Relaxed structures: PtTe

The amount of Mg in PtTe was varied, by putting it in place of one Pt atom in cells of 52, 28 and 16 atoms. In each cell the atoms and the lattice relaxed.

Mg substituting for Pt in PtTe (R-3m), 3.85% Mg, relaxed in r2SCAN+rVV10:
{"group": "R3", "cell": {"a": 14.334, "c": 20.257}, "sites": [["Mg", "3a", 0, 0, 0.8617], ["Pt", "3a", 0, 0, 0.1302], ["Pt", "9b", 0.0239, 0.4332, 0.5358], ["Pt", "9b", 0.0257, 0.4381, 0.7967], ["Pt", "9b", 0.0507, 0.8717, 0.2037], ["Pt", "9b", 0.0514, 0.8732, 0.4635], ["Pt", "9b", 0.1006, 0.7438, 0.5358], ["Pt", "9b", 0.104, 0.7445, 0.7973], ["Pt", "9b", 0.1796, 0.0521, 0.537], ["Pt", "9b", 0.1873, 0.0542, 0.7951], ["Te", "3a", 0, 0, 0.4016], ["Te", "3a", 0, 0, 0.5979], ["Te", "9b", 0.0262, 0.4371, 0.2635], ["Te", "9b", 0.0328, 0.4369, 0.0676], ["Te", "9b", 0.0517, 0.8731, 0.738], ["Te", "9b", 0.0547, 0.8649, 0.9344], ["Te", "9b", 0.1006, 0.7416, 0.0699], ["Te", "9b", 0.1033, 0.7445, 0.2643], ["Te", "9b", 0.1791, 0.0505, 0.0694], ["Te", "9b", 0.1791, 0.0502, 0.2641]]}

Mg substituting for Pt in PtTe (R-3m), 3.85% Mg, relaxed in rVV10:
{"group": "R3", "cell": {"a": 14.62, "c": 20.68}, "sites": [["Mg", "3a", 0, 0, 0.1378], ["Pt", "3a", 0, 0, 0.8702], ["Pt", "9b", 0.0238, 0.5895, 0.7972], ["Pt", "9b", 0.026, 0.5889, 0.5363], ["Pt", "9b", 0.0521, 0.1796, 0.4627], ["Pt", "9b", 0.0537, 0.1859, 0.2048], ["Pt", "9b", 0.1002, 0.3575, 0.7973], ["Pt", "9b", 0.1045, 0.359, 0.5368], ["Pt", "9b", 0.1783, 0.127, 0.5365], ["Pt", "9b", 0.1791, 0.1284, 0.7963], ["Te", "3a", 0, 0, 0.4014], ["Te", "3a", 0, 0, 0.5987], ["Te", "9b", 0.0255, 0.589, 0.0685], ["Te", "9b", 0.0256, 0.5914, 0.2641], ["Te", "9b", 0.0502, 0.1791, 0.7354], ["Te", "9b", 0.0506, 0.1792, 0.9313], ["Te", "9b", 0.1035, 0.3594, 0.0692], ["Te", "9b", 0.1036, 0.3654, 0.266], ["Te", "9b", 0.1788, 0.1272, 0.2631], ["Te", "9b", 0.1887, 0.1343, 0.0653]]}

Mg substituting for Pt in PtTe (R-3m), 7.14% Mg, relaxed in r2SCAN+rVV10:
{"group": "R3", "cell": {"a": 10.573, "c": 20.111}, "sites": [["Mg", "3a", 0, 0, 0.139], ["Pt", "3a", 0, 0, 0.8708], ["Pt", "9b", 0.0452, 0.808, 0.5361], ["Pt", "9b", 0.0457, 0.8106, 0.7972], ["Pt", "9b", 0.1341, 0.4179, 0.871], ["Pt", "9b", 0.1425, 0.4317, 0.13], ["Te", "3a", 0, 0, 0.4019], ["Te", "3a", 0, 0, 0.5966], ["Te", "9b", 0.0466, 0.8116, 0.2617], ["Te", "9b", 0.0498, 0.7986, 0.0656], ["Te", "9b", 0.1428, 0.4303, 0.403], ["Te", "9b", 0.152, 0.4282, 0.5993]]}

Mg substituting for Pt in PtTe (R-3m), 7.14% Mg, relaxed in rVV10:
{"group": "R3", "cell": {"a": 10.777, "c": 20.568}, "sites": [["Mg", "3a", 0, 0, 0.1386], ["Pt", "3a", 0, 0, 0.8708], ["Pt", "9b", 0.0457, 0.8084, 0.5363], ["Pt", "9b", 0.0459, 0.8105, 0.7969], ["Pt", "9b", 0.1355, 0.4196, 0.871], ["Pt", "9b", 0.1425, 0.4311, 0.1298], ["Te", "3a", 0, 0, 0.4018], ["Te", "3a", 0, 0, 0.5973], ["Te", "9b", 0.0468, 0.8111, 0.2626], ["Te", "9b", 0.0493, 0.7997, 0.0653], ["Te", "9b", 0.1428, 0.4301, 0.4025], ["Te", "9b", 0.1511, 0.4284, 0.5995]]}

Mg substituting for Pt in PtTe (R-3m), 12.5% Mg, relaxed in r2SCAN+rVV10:
{"group": "R3m", "cell": {"a": 8.044, "c": 19.944}, "sites": [["Mg", "3a", 0, 0, 0.8606], ["Pt", "3a", 0, 0, 0.1321], ["Pt", "9b", 0.011, 0.5055, 0.1289], ["Pt", "9b", 0.1667, 0.3335, 0.2027], ["Te", "3a", 0, 0, 0.3947], ["Te", "3a", 0, 0, 0.5941], ["Te", "9b", 0.001, 0.5005, 0.4057], ["Te", "9b", 0.1745, 0.3489, 0.9356]]}

Mg substituting for Pt in PtTe (R-3m), 12.5% Mg, relaxed in rVV10:
{"group": "R3m", "cell": {"a": 8.196, "c": 20.397}, "sites": [["Mg", "3a", 0, 0, 0.8617], ["Pt", "3a", 0, 0, 0.1317], ["Pt", "9b", 0.0086, 0.5043, 0.1289], ["Pt", "9b", 0.1669, 0.3338, 0.2029], ["Te", "3a", 0, 0, 0.3958], ["Te", "3a", 0, 0, 0.5952], ["Te", "9b", 0.0007, 0.5003, 0.4044], ["Te", "9b", 0.1737, 0.3473, 0.9356]]}
